Relaxed structures: BaNiSn3

Biaxial strain was applied to BaNiSn3 in the (001) plane. Positive strain is tensile. The atoms and the rest of the lattice relaxed, so that the only stress is the imposed one.

BaNiSn3 (I4mm), relaxed in vdW-DF-cx (VASP):
{"group": "I4mm", "cell": {"a": 4.795, "c": 10.872}, "sites": [["Ba", "2a", 0, 0, 0.9997], ["Ni", "2a", 0, 0, 0.6592], ["Sn", "2a", 0, 0, 0.4278], ["Sn", "4b", 0, 0.5, 0.2483]]}

BaNiSn3 (I4mm), relaxed in SG4 (VASP):
{"group": "I4mm", "cell": {"a": 4.772, "c": 10.845}, "sites": [["Ba", "2a", 0, 0, 0.9999], ["Ni", "2a", 0, 0, 0.6589], ["Sn", "2a", 0, 0, 0.4272], ["Sn", "4b", 0, 0.5, 0.2487]]}

BaNiSn3 (I4mm), -2% biaxial strain in the (001) plane, relaxed in r2SCAN (our DFT code):
{"group": "I4mm", "cell": {"a": 4.733, "c": 11.142}, "sites": [["Ba", "2a", 0, 0, 0.002], ["Ni", "2a", 0, 0, 0.6555], ["Sn", "2a", 0, 0, 0.4264], ["Sn", "4b", 0, 0.5, 0.2497]]}

BaNiSn3 (I4mm), -2% biaxial strain in the (001) plane, relaxed in PBEsol (our DFT code):
{"group": "I4mm", "cell": {"a": 4.685, "c": 11.017}, "sites": [["Ba", "2a", 0, 0, 0.0012], ["Ni", "2a", 0, 0, 0.6558], ["Sn", "2a", 0, 0, 0.4277], ["Sn", "4b", 0, 0.5, 0.2493]]}

BaNiSn3 (I4mm), -2% biaxial strain in the (001) plane, relaxed in vdW-DF-cx (VASP):
{"group": "I4mm", "cell": {"a": 4.699, "c": 11.041}, "sites": [["Ba", "2a", 0, 0, 0.0014], ["Ni", "2a", 0, 0, 0.6558], ["Sn", "2a", 0, 0, 0.428], ["Sn", "4b", 0, 0.5, 0.2491]]}

BaNiSn3 (I4mm), -2% biaxial strain in the (001) plane, relaxed in SG4 (VASP):
{"group": "I4mm", "cell": {"a": 4.677, "c": 11.015}, "sites": [["Ba", "2a", 0, 0, 0.0016], ["Ni", "2a", 0, 0, 0.6554], ["Sn", "2a", 0, 0, 0.4274], ["Sn", "4b", 0, 0.5, 0.2494]]}

BaNiSn3 (I4mm), -2% biaxial strain in the (001) plane, relaxed in r2SCAN+SOC (our DFT code):
{"group": "I4mm", "cell": {"a": 4.734, "c": 11.136}, "sites": [["Ba", "2a", 0, 0, 0.0019], ["Ni", "2a", 0, 0, 0.6558], ["Sn", "2a", 0, 0, 0.4264], ["Sn", "4b", 0, 0.5, 0.2496]]}

BaNiSn3 (I4mm), -2% biaxial strain in the (001) plane, relaxed in HSE06 (our DFT code):
{"group": "I4mm", "cell": {"a": 4.709, "c": 11.156}, "sites": [["Ba", "2a", 0, 0, 0.0026], ["Ni", "2a", 0, 0, 0.6555], ["Sn", "2a", 0, 0, 0.4259], ["Sn", "4b", 0, 0.5, 0.2497]]}

BaNiSn3 (I4mm), -1% biaxial strain in the (001) plane, relaxed in r2SCAN (our DFT code):
{"group": "I4mm", "cell": {"a": 4.782, "c": 11.061}, "sites": [["Ba", "2a", 0, 0, 0.0011], ["Ni", "2a", 0, 0, 0.6571], ["Sn", "2a", 0, 0, 0.4264], ["Sn", "4b", 0, 0.5, 0.2494]]}

BaNiSn3 (I4mm), -1% biaxial strain in the (001) plane, relaxed in PBEsol (our DFT code):
{"group": "I4mm", "cell": {"a": 4.733, "c": 10.932}, "sites": [["Ba", "2a", 0, 0, 0.0003], ["Ni", "2a", 0, 0, 0.6575], ["Sn", "2a", 0, 0, 0.4276], ["Sn", "4b", 0, 0.5, 0.2489]]}

BaNiSn3 (I4mm), -1% biaxial strain in the (001) plane, relaxed in vdW-DF-cx (VASP):
{"group": "I4mm", "cell": {"a": 4.747, "c": 10.955}, "sites": [["Ba", "2a", 0, 0, 0.0005], ["Ni", "2a", 0, 0, 0.6575], ["Sn", "2a", 0, 0, 0.428], ["Sn", "4b", 0, 0.5, 0.2487]]}

BaNiSn3 (I4mm), -1% biaxial strain in the (001) plane, relaxed in SG4 (VASP):
{"group": "I4mm", "cell": {"a": 4.724, "c": 10.929}, "sites": [["Ba", "2a", 0, 0, 0.0007], ["Ni", "2a", 0, 0, 0.6572], ["Sn", "2a", 0, 0, 0.4273], ["Sn", "4b", 0, 0.5, 0.2491]]}

BaNiSn3 (I4mm), -1% biaxial strain in the (001) plane, relaxed in r2SCAN+SOC (our DFT code):
{"group": "I4mm", "cell": {"a": 4.783, "c": 11.053}, "sites": [["Ba", "2a", 0, 0, 0.001], ["Ni", "2a", 0, 0, 0.6573], ["Sn", "2a", 0, 0, 0.4264], ["Sn", "4b", 0, 0.5, 0.2493]]}

BaNiSn3 (I4mm), -1% biaxial strain in the (001) plane, relaxed in HSE06 (our DFT code):
{"group": "I4mm", "cell": {"a": 4.757, "c": 11.072}, "sites": [["Ba", "2a", 0, 0, 0.0013], ["Ni", "2a", 0, 0, 0.6573], ["Sn", "2a", 0, 0, 0.4261], ["Sn", "4b", 0, 0.5, 0.2493]]}

BaNiSn3 (I4mm), +1% biaxial strain in the (001) plane, relaxed in r2SCAN (our DFT code):
{"group": "I4mm", "cell": {"a": 4.878, "c": 10.903}, "sites": [["Ba", "2a", 0, 0, 0.9997], ["Ni", "2a", 0, 0, 0.66], ["Sn", "2a", 0, 0, 0.426], ["Sn", "4b", 0, 0.5, 0.2488]]}

BaNiSn3 (I4mm), +1% biaxial strain in the (001) plane, relaxed in PBEsol (our DFT code):
{"group": "I4mm", "cell": {"a": 4.828, "c": 10.767}, "sites": [["Ba", "2a", 0, 0, 0.999], ["Ni", "2a", 0, 0, 0.6607], ["Sn", "2a", 0, 0, 0.4271], ["Sn", "4b", 0, 0.5, 0.2482]]}

BaNiSn3 (I4mm), +1% biaxial strain in the (001) plane, relaxed in vdW-DF-cx (VASP):
{"group": "I4mm", "cell": {"a": 4.843, "c": 10.787}, "sites": [["Ba", "2a", 0, 0, 0.9992], ["Ni", "2a", 0, 0, 0.6608], ["Sn", "2a", 0, 0, 0.4275], ["Sn", "4b", 0, 0.5, 0.248]]}

BaNiSn3 (I4mm), +1% biaxial strain in the (001) plane, relaxed in SG4 (VASP):
{"group": "I4mm", "cell": {"a": 4.82, "c": 10.761}, "sites": [["Ba", "2a", 0, 0, 0.9993], ["Ni", "2a", 0, 0, 0.6605], ["Sn", "2a", 0, 0, 0.4269], ["Sn", "4b", 0, 0.5, 0.2483]]}

BaNiSn3 (I4mm), +1% biaxial strain in the (001) plane, relaxed in r2SCAN+SOC (our DFT code):
{"group": "I4mm", "cell": {"a": 4.879, "c": 10.892}, "sites": [["Ba", "2a", 0, 0, 0.9997], ["Ni", "2a", 0, 0, 0.6601], ["Sn", "2a", 0, 0, 0.4259], ["Sn", "4b", 0, 0.5, 0.2488]]}

BaNiSn3 (I4mm), +1% biaxial strain in the (001) plane, relaxed in HSE06 (our DFT code):
{"group": "I4mm", "cell": {"a": 4.853, "c": 10.912}, "sites": [["Ba", "2a", 0, 0, 0.9992], ["Ni", "2a", 0, 0, 0.6606], ["Sn", "2a", 0, 0, 0.4264], ["Sn", "4b", 0, 0.5, 0.2485]]}

BaNiSn3 (I4mm), +2% biaxial strain in the (001) plane, relaxed in r2SCAN (our DFT code):
{"group": "I4mm", "cell": {"a": 4.927, "c": 10.819}, "sites": [["Ba", "2a", 0, 0, 0.9993], ["Ni", "2a", 0, 0, 0.6613], ["Sn", "2a", 0, 0, 0.4255], ["Sn", "4b", 0, 0.5, 0.2486]]}

BaNiSn3 (I4mm), +2% biaxial strain in the (001) plane, relaxed in PBEsol (our DFT code):
{"group": "I4mm", "cell": {"a": 4.876, "c": 10.678}, "sites": [["Ba", "2a", 0, 0, 0.9987], ["Ni", "2a", 0, 0, 0.6622], ["Sn", "2a", 0, 0, 0.4266], ["Sn", "4b", 0, 0.5, 0.2479]]}

BaNiSn3 (I4mm), +2% biaxial strain in the (001) plane, relaxed in vdW-DF-cx (VASP):
{"group": "I4mm", "cell": {"a": 4.891, "c": 10.696}, "sites": [["Ba", "2a", 0, 0, 0.9989], ["Ni", "2a", 0, 0, 0.6623], ["Sn", "2a", 0, 0, 0.4269], ["Sn", "4b", 0, 0.5, 0.2476]]}

BaNiSn3 (I4mm), +2% biaxial strain in the (001) plane, relaxed in SG4 (VASP):
{"group": "I4mm", "cell": {"a": 4.867, "c": 10.671}, "sites": [["Ba", "2a", 0, 0, 0.9991], ["Ni", "2a", 0, 0, 0.6621], ["Sn", "2a", 0, 0, 0.4263], ["Sn", "4b", 0, 0.5, 0.2479]]}

BaNiSn3 (I4mm), +2% biaxial strain in the (001) plane, relaxed in r2SCAN+SOC (our DFT code):
{"group": "I4mm", "cell": {"a": 4.928, "c": 10.809}, "sites": [["Ba", "2a", 0, 0, 0.9994], ["Ni", "2a", 0, 0, 0.6614], ["Sn", "2a", 0, 0, 0.4254], ["Sn", "4b", 0, 0.5, 0.2486]]}

BaNiSn3 (I4mm), +2% biaxial strain in the (001) plane, relaxed in HSE06 (our DFT code):
{"group": "I4mm", "cell": {"a": 4.901, "c": 10.825}, "sites": [["Ba", "2a", 0, 0, 0.9986], ["Ni", "2a", 0, 0, 0.6622], ["Sn", "2a", 0, 0, 0.4261], ["Sn", "4b", 0, 0.5, 0.2482]]}

BaNiSn3 (I4mm), +2% biaxial strain in the (001) plane, other dimensions held, relaxed in r2SCAN (our DFT code):
{"group": "I4mm", "cell": {"a": 4.927, "c": 10.983}, "sites": [["Ba", "2a", 0, 0, 0.9992], ["Ni", "2a", 0, 0, 0.6605], ["Sn", "2a", 0, 0, 0.4261], ["Sn", "4b", 0, 0.5, 0.2487]]}

BaNiSn3 (I4mm), +2% biaxial strain in the (001) plane, other dimensions held, relaxed in PBEsol (our DFT code):
{"group": "I4mm", "cell": {"a": 4.876, "c": 10.851}, "sites": [["Ba", "2a", 0, 0, 0.9985], ["Ni", "2a", 0, 0, 0.6612], ["Sn", "2a", 0, 0, 0.4273], ["Sn", "4b", 0, 0.5, 0.2481]]}

BaNiSn3 (I4mm), +2% biaxial strain in the (001) plane, other dimensions held, relaxed in vdW-DF-cx (VASP):
{"group": "I4mm", "cell": {"a": 4.891, "c": 10.872}, "sites": [["Ba", "2a", 0, 0, 0.9988], ["Ni", "2a", 0, 0, 0.6612], ["Sn", "2a", 0, 0, 0.4275], ["Sn", "4b", 0, 0.5, 0.2479]]}

BaNiSn3 (I4mm), +2% biaxial strain in the (001) plane, other dimensions held, relaxed in SG4 (VASP):
{"group": "I4mm", "cell": {"a": 4.867, "c": 10.847}, "sites": [["Ba", "2a", 0, 0, 0.9989], ["Ni", "2a", 0, 0, 0.661], ["Sn", "2a", 0, 0, 0.4269], ["Sn", "4b", 0, 0.5, 0.2482]]}

BaNiSn3 (I4mm), +2% biaxial strain in the (001) plane, other dimensions held, relaxed in r2SCAN+SOC (our DFT code):
{"group": "I4mm", "cell": {"a": 4.928, "c": 10.973}, "sites": [["Ba", "2a", 0, 0, 0.9993], ["Ni", "2a", 0, 0, 0.6606], ["Sn", "2a", 0, 0, 0.4259], ["Sn", "4b", 0, 0.5, 0.2487]]}

BaNiSn3 (I4mm), +2% biaxial strain in the (001) plane, other dimensions held, relaxed in HSE06 (our DFT code):
{"group": "I4mm", "cell": {"a": 4.901, "c": 10.989}, "sites": [["Ba", "2a", 0, 0, 0.9987], ["Ni", "2a", 0, 0, 0.6613], ["Sn", "2a", 0, 0, 0.4264], ["Sn", "4b", 0, 0.5, 0.2485]]}
